Relaxed structures: Cu2HgGeTe2SSe

A uniaxial stress strained Cu2HgGeTe2SSe along [001]. Positive strain is tensile. Indices refer to the conventional cell of the ordered crystal (Cm). The atoms and the rest of the lattice relaxed, so that the only stress is the imposed one.

Cu2HgGeTe2SSe (Cm), relaxed in LDA (GPAW):
{"group": "Cm", "cell": {"a": 8.204, "b": 8.236, "c": 6.918, "beta": 125.97}, "sites": [["Cu", "4b", 0.0179, 0.2365, 0.0393], ["Ge", "2a", 0.0021, 0, 0.4852], ["Hg", "2a", 0.4929, 0, 0.4868], ["S", "2a", 0.1011, 0, 0.2357], ["Se", "2a", 0.1356, 0.5, 0.2228], ["Te", "4b", 0.1432, 0.2367, 0.7855]]}

Cu2HgGeTe2SSe (Cm), relaxed in r2SCAN+SOC (our DFT code):
{"group": "Cm", "cell": {"a": 8.35, "b": 8.416, "c": 7.036, "beta": 126.1}, "sites": [["Cu", "4b", 0.0173, 0.2351, 0.0404], ["Ge", "2a", 0.4999, 0.5, 0.4808], ["Hg", "2a", 0.0016, 0.5, 0.494], ["S", "2a", 0.1008, 0, 0.24], ["Se", "2a", 0.1382, 0.5, 0.2239], ["Te", "4b", 0.1395, 0.234, 0.7804]]}

Cu2HgGeTe2SSe (Cm), relaxed in MS-PBEl (VASP):
{"group": "Cm", "cell": {"a": 8.426, "b": 8.437, "c": 7.058, "beta": 126.44}, "sites": [["Cu", "4b", 0.0089, 0.2346, 0.0346], ["Ge", "2a", 0.4989, 0.5, 0.4764], ["Hg", "2a", 0.0293, 0.5, 0.5102], ["S", "2a", 0.1019, 0, 0.2422], ["Se", "2a", 0.1354, 0.5, 0.2169], ["Te", "4b", 0.1354, 0.2319, 0.7826]]}

Cu2HgGeTe2SSe (Cm), relaxed in HSE06 (our DFT code):
{"group": "Cm", "cell": {"a": 8.361, "b": 8.483, "c": 7.055, "beta": 126.1}, "sites": [["Cu", "4b", 0.0156, 0.2347, 0.0399], ["Ge", "2a", 0.499, 0.5, 0.4796], ["Hg", "2a", 0.0097, 0.5, 0.5002], ["S", "2a", 0.1023, 0, 0.2464], ["Se", "2a", 0.1414, 0.5, 0.2256], ["Te", "4b", 0.1352, 0.2316, 0.7743]]}

Cu2HgGeTe2SSe (Cm), -2.4% uniaxial strain along [001], relaxed in r2SCAN (our DFT code):
{"group": "Cm", "cell": {"a": 8.404, "b": 8.504, "c": 6.863, "beta": 126.02}, "sites": [["Cu", "4b", 0.0198, 0.2367, 0.0406], ["Ge", "2a", 0.4969, 0.5, 0.4803], ["Hg", "2a", 0.4907, 0, 0.4951], ["S", "2a", 0.0964, 0, 0.2346], ["Se", "2a", 0.1399, 0.5, 0.2255], ["Te", "4b", 0.1453, 0.2331, 0.7817]]}

Cu2HgGeTe2SSe (Cm), -2.4% uniaxial strain along [001], relaxed in PBEsol (our DFT code):
{"group": "Cm", "cell": {"a": 8.332, "b": 8.404, "c": 6.821, "beta": 125.86}, "sites": [["Cu", "4b", 0.0195, 0.2367, 0.0417], ["Ge", "2a", 0.499, 0.5, 0.4835], ["Hg", "2a", 0.4871, 0, 0.487], ["S", "2a", 0.0991, 0, 0.2332], ["Se", "2a", 0.1367, 0.5, 0.2225], ["Te", "4b", 0.1466, 0.2363, 0.7853]]}

Cu2HgGeTe2SSe (Cm), -2.4% uniaxial strain along [001], relaxed in HSE06 (our DFT code):
{"group": "Cm", "cell": {"a": 8.375, "b": 8.554, "c": 6.885, "beta": 125.81}, "sites": [["Cu", "4b", 0.0178, 0.2363, 0.041], ["Ge", "2a", 0.4974, 0.5, 0.4801], ["Hg", "2a", 0.4985, 0, 0.4993], ["S", "2a", 0.1005, 0, 0.2415], ["Se", "2a", 0.1428, 0.5, 0.2266], ["Te", "4b", 0.1397, 0.232, 0.7753]]}

Cu2HgGeTe2SSe (Cm), -2.4% uniaxial strain along [001], relaxed in LDA (CP2K):
{"group": "Cm", "cell": {"a": 8.264, "b": 8.341, "c": 6.783, "beta": 125.66}, "sites": [["Cu", "4b", 0.021, 0.2372, 0.0438], ["Ge", "2a", 0.4992, 0.5, 0.4841], ["Hg", "2a", 0.4839, 0, 0.4832], ["S", "2a", 0.0979, 0, 0.2335], ["Se", "2a", 0.1379, 0.5, 0.2245], ["Te", "4b", 0.1465, 0.2362, 0.7837]]}

Cu2HgGeTe2SSe (Cm), -1.2% uniaxial strain along [001], relaxed in r2SCAN (our DFT code):
{"group": "Cm", "cell": {"a": 8.387, "b": 8.466, "c": 6.947, "beta": 126.12}, "sites": [["Cu", "4b", 0.0182, 0.2358, 0.0402], ["Ge", "2a", 0.4986, 0.5, 0.4809], ["Hg", "2a", 0.4963, 0, 0.4939], ["S", "2a", 0.0981, 0, 0.2376], ["Se", "2a", 0.1397, 0.5, 0.2243], ["Te", "4b", 0.1425, 0.2332, 0.7815]]}

Cu2HgGeTe2SSe (Cm), -1.2% uniaxial strain along [001], relaxed in PBEsol (our DFT code):
{"group": "Cm", "cell": {"a": 8.315, "b": 8.366, "c": 6.904, "beta": 125.96}, "sites": [["Cu", "4b", 0.0185, 0.2361, 0.0412], ["Ge", "2a", 0.0003, 0, 0.4835], ["Hg", "2a", 0.4916, 0, 0.487], ["S", "2a", 0.1004, 0, 0.2354], ["Se", "2a", 0.1363, 0.5, 0.2218], ["Te", "4b", 0.1442, 0.2361, 0.7851]]}

Cu2HgGeTe2SSe (Cm), -1.2% uniaxial strain along [001], relaxed in HSE06 (our DFT code):
{"group": "Cm", "cell": {"a": 8.366, "b": 8.518, "c": 6.97, "beta": 125.94}, "sites": [["Cu", "4b", 0.0167, 0.2355, 0.0405], ["Ge", "2a", 0.4982, 0.5, 0.4798], ["Hg", "2a", 0.004, 0.5, 0.4997], ["S", "2a", 0.1015, 0, 0.244], ["Se", "2a", 0.1421, 0.5, 0.226], ["Te", "4b", 0.1374, 0.2317, 0.7749]]}

Cu2HgGeTe2SSe (Cm), -1.2% uniaxial strain along [001], relaxed in LDA (CP2K):
{"group": "Cm", "cell": {"a": 8.248, "b": 8.305, "c": 6.867, "beta": 125.76}, "sites": [["Cu", "4b", 0.0203, 0.2366, 0.0432], ["Ge", "2a", 0.0003, 0, 0.484], ["Hg", "2a", 0.4878, 0, 0.4832], ["S", "2a", 0.0992, 0, 0.2354], ["Se", "2a", 0.1375, 0.5, 0.224], ["Te", "4b", 0.1443, 0.2361, 0.7835]]}

Cu2HgGeTe2SSe (Cm), +1.2% uniaxial strain along [001], relaxed in r2SCAN (our DFT code):
{"group": "Cm", "cell": {"a": 8.37, "b": 8.398, "c": 7.065, "beta": 125.9}, "sites": [["Cu", "4b", 0.024, 0.2343, 0.0394], ["Ge", "2a", 0.4796, 0, 0.4805], ["Hg", "2a", 0.4865, 0.5, 0.495], ["S", "2a", 0.1413, 0, 0.2422], ["Se", "2a", 0.0838, 0.5, 0.2224], ["Te", "4b", 0.1435, 0.267, 0.7806]]}

Cu2HgGeTe2SSe (Cm), +1.2% uniaxial strain along [001], relaxed in PBEsol (our DFT code):
{"group": "Cm", "cell": {"a": 8.289, "b": 8.293, "c": 7.032, "beta": 125.77}, "sites": [["Cu", "4b", 0.023, 0.2352, 0.0403], ["Ge", "2a", 0.481, 0, 0.4835], ["Hg", "2a", 0.4884, 0.5, 0.4872], ["S", "2a", 0.1363, 0, 0.2386], ["Se", "2a", 0.0862, 0.5, 0.2217], ["Te", "4b", 0.1442, 0.264, 0.7843]]}

Cu2HgGeTe2SSe (Cm), +1.2% uniaxial strain along [001], relaxed in HSE06 (our DFT code):
{"group": "Cm", "cell": {"a": 8.357, "b": 8.449, "c": 7.087, "beta": 125.69}, "sites": [["Cu", "4b", 0.0245, 0.2341, 0.0395], ["Ge", "2a", 0.4798, 0, 0.4796], ["Hg", "2a", 0.4864, 0.5, 0.5004], ["S", "2a", 0.1456, 0, 0.2484], ["Se", "2a", 0.0848, 0.5, 0.2257], ["Te", "4b", 0.1403, 0.2684, 0.7736]]}

Cu2HgGeTe2SSe (Cm), +1.2% uniaxial strain along [001], relaxed in LDA (CP2K):
{"group": "Cm", "cell": {"a": 8.223, "b": 8.235, "c": 7.003, "beta": 125.68}, "sites": [["Cu", "4b", 0.023, 0.2358, 0.0422], ["Ge", "2a", 0.4816, 0, 0.4842], ["Hg", "2a", 0.4888, 0.5, 0.4833], ["S", "2a", 0.1375, 0, 0.2386], ["Se", "2a", 0.0871, 0.5, 0.2239], ["Te", "4b", 0.1426, 0.2639, 0.783]]}

Cu2HgGeTe2SSe (Cm), +2.4% uniaxial strain along [001], relaxed in r2SCAN (our DFT code):
{"group": "Cm", "cell": {"a": 8.363, "b": 8.363, "c": 7.067, "beta": 125.15}, "sites": [["Cu", "4b", 0.4754, 0.2662, 0.9609], ["Ge", "2a", 0.0214, 0.5, 0.5192], ["Hg", "2a", 0.018, 0, 0.5051], ["S", "2a", 0.3577, 0.5, 0.756], ["Se", "2a", 0.4159, 0, 0.7777], ["Te", "4b", 0.3549, 0.2332, 0.22]]}

Cu2HgGeTe2SSe (Cm), +2.4% uniaxial strain along [001], relaxed in PBEsol (our DFT code):
{"group": "Cm", "cell": {"a": 8.278, "b": 8.258, "c": 7.036, "beta": 125.0}, "sites": [["Cu", "4b", 0.477, 0.2652, 0.9602], ["Ge", "2a", 0.0199, 0.5, 0.5161], ["Hg", "2a", 0.0147, 0, 0.5131], ["S", "2a", 0.363, 0.5, 0.7601], ["Se", "2a", 0.4133, 0, 0.7779], ["Te", "4b", 0.3545, 0.2362, 0.2162]]}

Cu2HgGeTe2SSe (Cm), +2.4% uniaxial strain along [001], relaxed in LDA (GPAW):
{"group": "Cm", "cell": {"a": 8.182, "b": 8.165, "c": 6.969, "beta": 124.94}, "sites": [["Cu", "4b", 0.4788, 0.2642, 0.9616], ["Ge", "2a", 0.0187, 0.5, 0.5143], ["Hg", "2a", 0.0122, 0, 0.5137], ["S", "2a", 0.3639, 0.5, 0.7615], ["Se", "2a", 0.4117, 0, 0.7766], ["Te", "4b", 0.3549, 0.2369, 0.2152]]}

Cu2HgGeTe2SSe (Cm), +2.4% uniaxial strain along [001], relaxed in r2SCAN+SOC (our DFT code):
{"group": "Cm", "cell": {"a": 8.335, "b": 8.347, "c": 7.074, "beta": 124.98}, "sites": [["Cu", "4b", 0.0244, 0.2341, 0.0397], ["Ge", "2a", 0.4787, 0, 0.4813], ["Hg", "2a", 0.4832, 0.5, 0.4937], ["S", "2a", 0.1411, 0, 0.2437], ["Se", "2a", 0.0859, 0.5, 0.2236], ["Te", "4b", 0.1443, 0.2657, 0.7793]]}

Cu2HgGeTe2SSe (Cm), +2.4% uniaxial strain along [001], relaxed in MS-PBEl (VASP):
{"group": "Cm", "cell": {"a": 8.415, "b": 8.367, "c": 7.101, "beta": 125.3}, "sites": [["Cu", "4b", 0.4756, 0.2649, 0.9655], ["Ge", "2a", 0.023, 0.5, 0.5234], ["Hg", "2a", 0.022, 0, 0.4907], ["S", "2a", 0.3576, 0.5, 0.7566], ["Se", "2a", 0.415, 0, 0.7805], ["Te", "4b", 0.3524, 0.2322, 0.2188]]}

Cu2HgGeTe2SSe (Cm), +2.4% uniaxial strain along [001], relaxed in HSE06 (our DFT code):
{"group": "Cm", "cell": {"a": 8.355, "b": 8.415, "c": 7.09, "beta": 124.97}, "sites": [["Cu", "4b", 0.0248, 0.2337, 0.0391], ["Ge", "2a", 0.479, 0, 0.4797], ["Hg", "2a", 0.4827, 0.5, 0.5005], ["S", "2a", 0.1471, 0, 0.2501], ["Se", "2a", 0.0855, 0.5, 0.2261], ["Te", "4b", 0.1412, 0.2683, 0.7727]]}

Cu2HgGeTe2SSe (Cm), +2.4% uniaxial strain along [001], other dimensions held, relaxed in r2SCAN (our DFT code):
{"group": "Cm", "cell": {"a": 8.448, "b": 8.433, "c": 7.08, "beta": 125.61}, "sites": [["Cu", "4b", 0.4753, 0.2666, 0.9617], ["Ge", "2a", 0.022, 0.5, 0.5212], ["Hg", "2a", 0.0183, 0, 0.501], ["S", "2a", 0.3569, 0.5, 0.756], ["Se", "2a", 0.4166, 0, 0.7785], ["Te", "4b", 0.3547, 0.2323, 0.2198]]}

Cu2HgGeTe2SSe (Cm), +2.4% uniaxial strain along [001], other dimensions held, relaxed in PBEsol (our DFT code):
{"group": "Cm", "cell": {"a": 8.371, "b": 8.329, "c": 7.045, "beta": 125.5}, "sites": [["Cu", "4b", 0.4776, 0.2653, 0.9609], ["Ge", "2a", 0.0201, 0.5, 0.5174], ["Hg", "2a", 0.0136, 0, 0.5112], ["S", "2a", 0.3625, 0.5, 0.7603], ["Se", "2a", 0.4133, 0, 0.778], ["Te", "4b", 0.3546, 0.2356, 0.2154]]}

Cu2HgGeTe2SSe (Cm), +2.4% uniaxial strain along [001], other dimensions held, relaxed in HSE06 (our DFT code):
{"group": "Cm", "cell": {"a": 8.43, "b": 8.482, "c": 7.099, "beta": 125.37}, "sites": [["Cu", "4b", 0.0256, 0.2332, 0.0384], ["Ge", "2a", 0.478, 0, 0.4775], ["Hg", "2a", 0.4807, 0.5, 0.5057], ["S", "2a", 0.148, 0, 0.2501], ["Se", "2a", 0.0846, 0.5, 0.2251], ["Te", "4b", 0.1418, 0.2692, 0.7725]]}

Cu2HgGeTe2SSe (Cm), +2.4% uniaxial strain along [001], other dimensions held, relaxed in LDA (CP2K):
{"group": "Cm", "cell": {"a": 8.303, "b": 8.269, "c": 7.017, "beta": 125.41}, "sites": [["Cu", "4b", 0.4776, 0.2646, 0.959], ["Ge", "2a", 0.0194, 0.5, 0.5166], ["Hg", "2a", 0.013, 0, 0.5157], ["S", "2a", 0.3616, 0.5, 0.7605], ["Se", "2a", 0.4123, 0, 0.7758], ["Te", "4b", 0.3561, 0.2359, 0.2167]]}
